Relaxed structures: Tl2ZrCl4Br2

In Tl2ZrCl4Br2, one Br atom in 8 was replaced by S or I. All runs used one cell of 36 atoms, in which the atoms and the lattice relaxed.

Tl2ZrCl4Br2 (C2/m), relaxed in HSE06:
{"group": "C2/m", "cell": {"a": 12.943, "b": 7.251, "c": 7.607, "beta": 124.36}, "sites": [["Br", "4i", 0.2398, 0, 0.3154], ["Cl", "8j", "1/24", 0.2392, 0.8177], ["Tl", "4i", 0.2483, 0, 0.7697], ["Zr", "2a", 0, 0, 0]]}

Tl2ZrCl4Br2 (C2/m), relaxed in PBEsol:
{"group": "C2/m", "cell": {"a": 12.611, "b": 6.987, "c": 7.29, "beta": 125.04}, "sites": [["Br", "4i", 0.2487, 0, 0.3223], ["Cl", "8j", 0.0374, 0.2465, 0.8032], ["Tl", "4i", 0.2444, 0, 0.7693], ["Zr", "2a", 0, 0, 0]]}

Tl2ZrCl4Br2 (C2/m), relaxed in r2SCAN+rVV10:
{"group": "C2/m", "cell": {"a": 12.528, "b": 7.018, "c": 7.103, "beta": 123.93}, "sites": [["Br", "4i", 0.2482, 0.5, 0.8005], ["Cl", "8j", 0.0239, 0.2466, 0.2672], ["Tl", "4i", 0.2462, 0, 0.7228], ["Zr", "2a", 0, 0, 0]]}

Tl2ZrCl4Br2 (C2/m), relaxed in PBE0:
{"group": "C2/m", "cell": {"a": 12.912, "b": 7.23, "c": 7.615, "beta": 124.28}, "sites": [["Br", "4i", 0.2398, 0, 0.3151], ["Cl", "8j", 0.0421, 0.2398, 0.8183], ["Tl", "4i", 0.2488, 0, 0.7697], ["Zr", "2a", 0, 0, 0]]}

S substituting for Br in Tl2ZrCl4Br2 (C2/m), 1 in 8, spin-polarized, relaxed in HSE06:
36
Lattice="-4.287 7.2018 6.445 4.287 7.2018 -6.445 -8.5216 -7.2018 -6.3507" pbc="T T T"
Br -3.85 3.627 -8.384
Tl -4.231 0 -7.827
Cl -7.136 -1.727 -7.503
Cl -7.136 1.727 -7.503
Cl -0.823 1.877 -7.513
Cl -0.816 5.356 -7.473
Cl -7.106 5.489 -7.514
Zr -8.463 0 -6.374
Zr -2.152 3.609 -6.359
Cl 2.995 5.464 -5.356
Cl -3.491 -1.869 -5.263
Cl -3.491 1.869 -5.263
Cl -3.494 5.34 -5.227
Tl 0.146 7.202 -4.87
Tl -6.432 -3.809 -4.82
Tl -6.432 3.809 -4.82
Br -6.772 0 -4.36
Br -0.426 3.592 -4.363
S -6.955 7.202 -4.39
Br -1.713 0 -2.077
Br -1.689 7.202 -2.022
Br -8.137 3.575 -1.939
Tl -8.45 0 -1.521
Tl -2.254 3.626 -1.49
Tl -2.254 10.778 -1.49
Cl -11.393 1.713 -1.069
Cl -5.11 5.325 -1.068
Cl -5.104 1.846 -1.028
Zr -6.439 3.593 0.086
Cl -1.292 1.737 1.089
Cl -1.297 5.464 1.1
Cl -1.297 8.939 1.1
Cl -7.781 1.862 1.218
Tl -4.144 7.202 1.531
Br -4.713 3.61 2.082
Zr -4.256 7.202 6.368

S substituting for Br in Tl2ZrCl4Br2 (C2/m), 1 in 8, spin-polarized, relaxed in PBEsol:
36
Lattice="-4.156 6.9687 5.9527 4.156 6.9687 -5.9527 -8.4362 -6.9687 -5.9829" pbc="T T T"
Zr -4.371 0 -11.757
Br -3.971 3.606 -7.912
Tl -4.398 0 -7.565
Cl -0.817 5.18 -7.185
Cl -6.94 -1.685 -7.112
Cl -6.94 1.685 -7.112
Cl -7.16 5.251 -6.931
Zr -2.142 3.46 -6.037
Zr -8.304 0 -5.93
Cl -3.502 -1.695 -5.018
Cl -3.502 1.695 -5.018
Cl -3.337 5.202 -4.774
Cl 2.63 5.25 -4.758
Tl -0.04 6.969 -4.652
Tl -6.125 -3.665 -4.443
Tl -6.125 3.665 -4.443
Br -0.385 3.328 -4.088
Br -6.615 0 -3.953
S -6.992 6.969 -3.851
Br -1.718 0 -1.972
Br -8.127 3.362 -1.959
Br -1.678 6.969 -1.867
Tl -8.567 0 -1.402
Tl -2.226 3.442 -1.376
Tl -2.226 10.495 -1.376
Cl -5.014 5.182 -1.329
Cl -5.014 8.755 -1.329
Cl -4.973 1.788 -1.232
Cl -11.316 1.717 -0.979
Zr -6.298 3.509 -0.085
Cl -1.526 1.719 1.195
Cl -7.493 1.767 1.179
Cl -1.186 5.224 1.151
Cl -1.186 8.714 1.151
Tl -4.009 6.969 1.272
Br -4.541 3.641 1.865

S substituting for Br in Tl2ZrCl4Br2 (C2/m), 1 in 8, spin-polarized, relaxed in r2SCAN:
36
Lattice="-4.2043 7.1061 6.0342 4.2043 7.1061 -6.0342 -8.502 -7.1061 -6.0423" pbc="T T T"
Br -4.015 3.57 -7.926
Tl -4.223 0 -7.531
Cl -7.177 -1.723 -7.289
Cl -7.177 1.723 -7.289
Cl -0.909 5.3 -7.227
Cl -7.175 5.389 -7.214
Zr -8.44 0 -6.069
Zr -2.179 3.56 -6.024
Zr -8.488 7.106 -6.023
Cl -3.449 -1.799 -4.861
Cl -3.449 1.799 -4.861
Cl -3.458 5.291 -4.808
Cl 2.92 5.367 -4.818
Tl -6.311 -3.66 -4.595
Tl -6.311 3.66 -4.595
Tl 0.115 7.106 -4.605
Br -6.612 0 -4.169
Br -0.331 3.533 -4.132
S -6.841 7.106 -4.097
Br -1.834 0 -1.92
Br -8.219 3.536 -1.892
Br -1.83 7.106 -1.885
Tl -8.506 0 -1.523
Tl -2.269 3.544 -1.384
Tl -2.269 10.669 -1.384
Cl -11.379 1.717 -1.18
Cl -5.113 1.806 -1.193
Cl -5.119 5.277 -1.225
Cl -5.119 8.936 -1.225
Zr -6.384 3.546 0.01
Cl -1.284 1.739 1.216
Cl -7.662 1.816 1.226
Cl -1.213 5.369 1.198
Cl -1.213 8.843 1.198
Tl -4.082 7.106 1.393
Br -4.536 3.573 1.902

S substituting for Br in Tl2ZrCl4Br2 (C2/m), 1 in 8, spin-polarized, relaxed in r2SCAN+rVV10:
36
Lattice="-4.1103 6.9973 5.8216 4.1103 6.9973 -5.8216 -8.4688 -6.9973 -5.9351" pbc="T T T"
Br -4.108 3.495 -7.686
Tl -4.244 0 -7.361
Cl -7.2 -1.718 -7.226
Cl -7.2 1.718 -7.226
Cl -7.193 5.285 -7.161
Cl -0.993 5.237 -7.117
Zr -8.416 0 -5.967
Zr -2.207 3.504 -5.859
Zr -8.443 6.997 -5.91
Cl -3.422 -1.753 -4.643
Cl -3.422 1.753 -4.643
Cl -3.448 5.234 -4.615
Cl 2.88 5.259 -4.569
Tl -6.279 -3.597 -4.524
Tl -6.279 3.597 -4.524
Tl 0.088 6.997 -4.489
Br -6.519 0 -4.146
Br -0.292 3.492 -4.045
S -6.734 6.997 -4.05
Br -8.218 3.502 -1.864
Br -1.904 0 -1.828
Br -1.899 6.997 -1.814
Tl -8.442 0 -1.55
Tl -2.267 3.486 -1.356
Tl -2.267 10.509 -1.356
Cl -11.304 1.712 -1.34
Cl -5.103 1.761 -1.295
Cl -5.1 5.22 -1.307
Cl -5.1 8.774 -1.307
Zr -6.317 3.493 -0.038
Cl -7.558 1.763 1.207
Cl -1.17 5.267 1.24
Cl -1.17 8.727 1.24
Cl -1.231 1.738 1.253
Tl -4.022 6.997 1.33
Br -4.403 3.506 1.777

S substituting for Br in Tl2ZrCl4Br2 (C2/m), 1 in 8, spin-polarized, relaxed in PBE0:
36
Lattice="-4.2806 7.1954 6.4312 4.2806 7.1954 -6.4312 -8.515 -7.1954 -6.3413" pbc="T T T"
Br -3.853 3.621 -8.369
Tl -4.223 0 -7.808
Cl -7.131 -1.727 -7.496
Cl -7.131 1.727 -7.496
Cl -0.825 1.873 -7.499
Cl -0.82 5.352 -7.464
Cl -7.102 5.483 -7.509
Zr -8.457 0 -6.365
Zr -2.153 3.606 -6.347
Cl 2.994 5.458 -5.339
Cl -3.49 -1.865 -5.25
Cl -3.49 1.865 -5.25
Cl -3.494 5.336 -5.214
Tl 0.146 7.195 -4.864
Tl -6.429 -3.8 -4.82
Tl -6.429 3.8 -4.82
Br -6.764 0 -4.354
Br -0.423 3.591 -4.354
S -6.94 7.195 -4.387
Br -1.717 0 -2.07
Br -1.692 7.195 -2.019
Br -8.134 3.575 -1.938
Tl -8.442 0 -1.514
Tl -2.254 3.622 -1.484
Tl -2.254 10.769 -1.484
Cl -11.383 1.713 -1.078
Cl -5.106 5.323 -1.068
Cl -5.101 1.843 -1.033
Zr -6.433 3.59 0.084
Cl -1.287 1.738 1.093
Cl -1.295 5.458 1.1
Cl -1.295 8.933 1.1
Cl -7.774 1.86 1.217
Tl -4.139 7.195 1.525
Br -4.704 3.604 2.077
Zr -4.247 7.195 6.355

I substituting for Br in Tl2ZrCl4Br2 (C2/m), 1 in 8, relaxed in HSE06:
36
Lattice="-4.2801 7.2628 6.3174 4.2801 7.2628 -6.3174 -8.7264 -7.2628 -6.3724" pbc="T T T"
Br -3.947 3.64 -8.319
Tl -4.555 0 -7.661
Cl -7.436 5.532 -7.574
Cl -7.418 -1.739 -7.5
Cl -7.418 1.739 -7.5
Cl -0.865 5.356 -7.489
Zr -8.726 0 -6.348
Zr -2.198 3.638 -6.335
Cl 2.912 5.529 -5.263
Cl -3.538 -1.925 -5.177
Cl -3.538 1.926 -5.177
Cl -3.5 5.39 -5.198
Tl -6.46 -3.685 -4.909
Tl -6.46 3.685 -4.909
Tl 0 7.263 -4.891
Br -6.984 0 -4.369
Br -0.457 3.643 -4.346
I -6.889 7.263 -4.286
Br -1.793 0 -2.09
Br -8.227 3.623 -2.001
Br -1.755 7.263 -1.965
Tl -8.806 0 -1.456
Tl -2.281 3.693 -1.486
Tl -2.281 10.832 -1.486
Cl -11.716 1.731 -1.256
Cl -5.145 1.907 -1.172
Cl -5.155 5.375 -1.138
Cl -5.155 9.151 -1.138
Zr -0.082 0 -0.119
Zr -6.478 3.625 -0.018
Cl -1.368 1.734 1.055
Cl -7.78 1.873 1.119
Cl -1.33 5.526 1.156
Cl -1.33 9 1.156
Tl -4.177 7.263 1.416
Br -4.737 3.619 1.971

I substituting for Br in Tl2ZrCl4Br2 (C2/m), 1 in 8, relaxed in PBEsol:
36
Lattice="-4.1496 7.0018 5.9124 4.1496 7.0018 -5.9124 -8.5903 -7.0018 -6.0518" pbc="T T T"
Br -4.008 3.49 -7.886
Cl -7.343 5.283 -7.286
Cl -7.32 -1.725 -7.231
Tl -4.58 0 -7.209
Cl -7.32 1.725 -7.231
Cl -0.912 5.212 -7.177
Zr -8.593 0 -6.038
Zr -2.196 3.502 -5.978
Cl -3.498 -1.799 -4.779
Cl -3.498 1.799 -4.779
Cl -3.461 5.234 -4.793
Cl 2.819 5.279 -4.796
Tl -6.285 -3.515 -4.709
Tl -6.285 3.515 -4.709
Tl 0.035 7.002 -4.626
Br -6.784 0 -4.133
Br -0.393 3.516 -4.063
I -6.693 7.002 -4.054
Br -1.871 0 -1.989
Br -8.158 3.512 -1.973
Br -1.818 7.002 -1.896
Tl -8.714 0 -1.389
Cl -11.492 1.719 -1.374
Tl -2.304 3.54 -1.385
Tl -2.304 10.463 -1.385
Cl -5.062 1.79 -1.264
Cl -5.043 5.235 -1.206
Cl -5.043 8.769 -1.206
Zr -0.085 0 -0.098
Zr -6.345 3.5 -0.066
Cl -1.331 1.722 1.116
Cl -7.61 1.767 1.119
Cl -1.287 5.275 1.19
Cl -1.287 8.729 1.19
Tl -4.017 7.002 1.314
Br -4.542 3.486 1.85

I substituting for Br in Tl2ZrCl4Br2 (C2/m), 1 in 8, relaxed in r2SCAN:
36
Lattice="-4.2001 7.1446 5.9726 4.2001 7.1446 -5.9726 -8.7073 -7.1446 -6.1222" pbc="T T T"
Br -4.103 3.565 -7.918
Cl -7.493 5.412 -7.395
Cl -7.46 -1.737 -7.342
Tl -4.624 0 -7.301
Cl -7.46 1.737 -7.342
Cl -0.975 5.299 -7.284
Zr -8.71 0 -6.11
Zr -2.227 3.574 -6.043
Tl -6.398 -3.562 -4.751
Cl -3.505 -1.853 -4.812
Cl -3.505 1.853 -4.812
Tl -6.398 3.562 -4.751
Cl -3.46 5.32 -4.816
Cl 2.883 5.408 -4.82
Tl 0.001 7.145 -4.665
Br -6.833 0 -4.238
Br -0.365 3.585 -4.159
I -6.754 7.145 -4.151
Br -1.93 0 -1.96
Br -8.303 3.58 -1.945
Br -1.879 7.145 -1.859
Tl -8.801 0 -1.429
Cl -11.694 1.733 -1.423
Tl -2.31 3.6 -1.414
Tl -2.31 10.689 -1.414
Cl -5.176 1.846 -1.312
Cl -5.144 5.315 -1.247
Cl -5.144 8.974 -1.247
Zr -0.09 0 -0.092
Zr -6.427 3.571 -0.07
Cl -1.317 1.736 1.152
Cl -7.66 1.825 1.157
Cl -1.251 5.403 1.234
Cl -1.251 8.886 1.234
Tl -4.093 7.145 1.333
Br -4.565 3.56 1.813

I substituting for Br in Tl2ZrCl4Br2 (C2/m), 1 in 8, relaxed in r2SCAN+rVV10:
36
Lattice="-4.1259 7.0259 5.7976 4.1259 7.0259 -5.7976 -8.6319 -7.0259 -5.997" pbc="T T T"
Br -4.167 3.499 -7.704
Cl -7.431 -1.732 -7.259
Cl -7.431 1.732 -7.259
Cl -7.465 5.298 -7.296
Tl -4.617 0 -7.163
Cl -1.035 5.235 -7.184
Zr -8.636 0 -5.988
Zr -2.23 3.512 -5.898
Tl -6.334 -3.481 -4.649
Cl -3.46 -1.79 -4.638
Cl -3.46 1.79 -4.638
Tl -6.334 3.481 -4.649
Cl -3.409 5.248 -4.623
Cl 2.859 5.294 -4.583
Tl -0.017 7.026 -4.536
Br -6.697 0 -4.185
Br -0.309 3.525 -4.083
I -6.62 7.026 -4.095
Br -1.993 0 -1.869
Br -8.293 3.527 -1.906
Br -1.934 7.026 -1.789
Tl -8.707 0 -1.456
Cl -11.591 1.728 -1.498
Cl -5.161 1.791 -1.386
Tl -2.29 3.528 -1.391
Tl -2.29 10.524 -1.391
Cl -5.1 5.246 -1.308
Cl -5.1 8.806 -1.308
Zr -0.089 0 -0.071
Zr -6.356 3.514 -0.101
Cl -1.267 1.731 1.215
Cl -7.535 1.778 1.175
Cl -1.2 5.29 1.276
Tl -4.042 7.026 1.302
Cl -1.2 8.762 1.276
Br -4.435 3.501 1.715

I substituting for Br in Tl2ZrCl4Br2 (C2/m), 1 in 8, relaxed in PBE0:
36
Lattice="-4.2752 7.25 6.3224 4.2752 7.25 -6.3224 -8.7134 -7.25 -6.3754" pbc="T T T"
Br -3.941 3.637 -8.322
Tl -4.545 0 -7.663
Cl -7.42 5.519 -7.575
Cl -7.403 -1.738 -7.502
Cl -7.403 1.738 -7.502
Cl -0.859 5.35 -7.49
Zr -8.711 0 -6.35
Zr -2.194 3.632 -6.339
Cl 2.904 5.517 -5.271
Cl -3.536 -1.92 -5.181
Cl -3.536 1.92 -5.181
Cl -3.497 5.383 -5.2
Tl -6.45 -3.676 -4.915
Tl -6.45 3.676 -4.915
Tl 0.002 7.25 -4.898
Br -6.972 0 -4.371
Br -0.454 3.634 -4.351
I -6.88 7.25 -4.289
Br -1.79 0 -2.093
Br -8.217 3.613 -1.999
Br -1.753 7.25 -1.965
Tl -8.793 0 -1.451
Tl -2.278 3.69 -1.485
Tl -2.278 10.81 -1.485
Cl -11.696 1.731 -1.253
Cl -5.134 1.9 -1.168
Cl -5.148 5.368 -1.138
Cl -5.148 9.133 -1.138
Zr -0.083 0 -0.121
Zr -6.47 3.618 -0.016
Cl -1.371 1.733 1.051
Cl -7.772 1.867 1.122
Cl -1.331 5.513 1.155
Cl -1.331 8.987 1.155
Tl -4.173 7.25 1.412
Br -4.73 3.616 1.972
